Relaxed structures: NbV4Rh5

A uniaxial stress strained NbV4Rh5 along [100]. Positive strain is tensile. The atoms and the rest of the lattice relaxed, so that the only stress is the imposed one.

NbV4Rh5 (P4/mmm), relaxed in PBEsol (GPAW):
{"group": "P4/mmm", "cell": {"a": 2.734, "c": 18.328}, "sites": [["Nb", "1a", 0, 0, 0], ["Rh", "1d", 0.5, 0.5, 0.5], ["Rh", "2h", 0.5, 0.5, 0.1106], ["Rh", "2h", 0.5, 0.5, 0.3038], ["V", "2g", 0, 0, 0.2053], ["V", "2g", 0, 0, 0.4019]]}

NbV4Rh5 (P4/mmm), -1.2% uniaxial strain along [100], relaxed in r2SCAN (VASP):
{"group": "Pmmm", "cell": {"a": 2.717, "b": 2.755, "c": 18.438}, "sites": [["Nb", "1a", 0, 0, 0], ["Rh", "1h", 0.5, 0.5, 0.5], ["Rh", "2t", 0.5, 0.5, 0.1113], ["Rh", "2t", 0.5, 0.5, 0.3039], ["V", "2q", 0, 0, 0.2056], ["V", "2q", 0, 0, 0.402]]}

NbV4Rh5 (P4/mmm), -1.2% uniaxial strain along [100], relaxed in PBEsol (GPAW):
{"group": "Pmmm", "cell": {"a": 2.701, "b": 2.738, "c": 18.413}, "sites": [["Nb", "1a", 0, 0, 0], ["Rh", "1h", 0.5, 0.5, 0.5], ["Rh", "2t", 0.5, 0.5, 0.1105], ["Rh", "2t", 0.5, 0.5, 0.3038], ["V", "2q", 0, 0, 0.2053], ["V", "2q", 0, 0, 0.4018]]}

NbV4Rh5 (P4/mmm), +1.2% uniaxial strain along [100], relaxed in r2SCAN (VASP):
{"group": "Pmmm", "cell": {"a": 2.745, "b": 2.783, "c": 18.265}, "sites": [["Nb", "1a", 0, 0, 0], ["Rh", "1h", 0.5, 0.5, 0.5], ["Rh", "2t", 0.5, 0.5, 0.1117], ["Rh", "2t", 0.5, 0.5, 0.3038], ["V", "2q", 0, 0, 0.2056], ["V", "2q", 0, 0, 0.402]]}

NbV4Rh5 (P4/mmm), +1.2% uniaxial strain along [100], relaxed in PBEsol (GPAW):
{"group": "Pmmm", "cell": {"a": 2.73, "b": 2.766, "c": 18.239}, "sites": [["Nb", "1a", 0, 0, 0], ["Rh", "1h", 0.5, 0.5, 0.5], ["Rh", "2t", 0.5, 0.5, 0.1108], ["Rh", "2t", 0.5, 0.5, 0.3038], ["V", "2q", 0, 0, 0.2053], ["V", "2q", 0, 0, 0.4019]]}

NbV4Rh5 (P4/mmm), +2.4% uniaxial strain along [100], relaxed in r2SCAN (VASP):
{"group": "Pmmm", "cell": {"a": 2.741, "b": 2.816, "c": 18.168}, "sites": [["Nb", "1a", 0, 0, 0], ["Rh", "1h", 0.5, 0.5, 0.5], ["Rh", "2t", 0.5, 0.5, 0.112], ["Rh", "2t", 0.5, 0.5, 0.3037], ["V", "2q", 0, 0, 0.2056], ["V", "2q", 0, 0, 0.402]]}

NbV4Rh5 (P4/mmm), +2.4% uniaxial strain along [100], relaxed in PBEsol (GPAW):
{"group": "Pmmm", "cell": {"a": 2.727, "b": 2.799, "c": 18.14}, "sites": [["Nb", "1a", 0, 0, 0], ["Rh", "1h", 0.5, 0.5, 0.5], ["Rh", "2t", 0.5, 0.5, 0.111], ["Rh", "2t", 0.5, 0.5, 0.3038], ["V", "2q", 0, 0, 0.2053], ["V", "2q", 0, 0, 0.4019]]}

NbV4Rh5 (P4/mmm), +2.4% uniaxial strain along [100], other dimensions held, relaxed in r2SCAN (VASP):
{"group": "Pmmm", "cell": {"a": 2.75, "b": 2.816, "c": 18.351}, "sites": [["Nb", "1a", 0, 0, 0], ["Rh", "1h", 0.5, 0.5, 0.5], ["Rh", "2t", 0.5, 0.5, 0.1118], ["Rh", "2t", 0.5, 0.5, 0.3037], ["V", "2q", 0, 0, 0.2055], ["V", "2q", 0, 0, 0.402]]}

NbV4Rh5 (P4/mmm), +2.4% uniaxial strain along [100], other dimensions held, relaxed in PBEsol (GPAW):
{"group": "Pmmm", "cell": {"a": 2.734, "b": 2.799, "c": 18.328}, "sites": [["Nb", "1a", 0, 0, 0], ["Rh", "1h", 0.5, 0.5, 0.5], ["Rh", "2t", 0.5, 0.5, 0.1109], ["Rh", "2t", 0.5, 0.5, 0.3037], ["V", "2q", 0, 0, 0.2053], ["V", "2q", 0, 0, 0.4019]]}
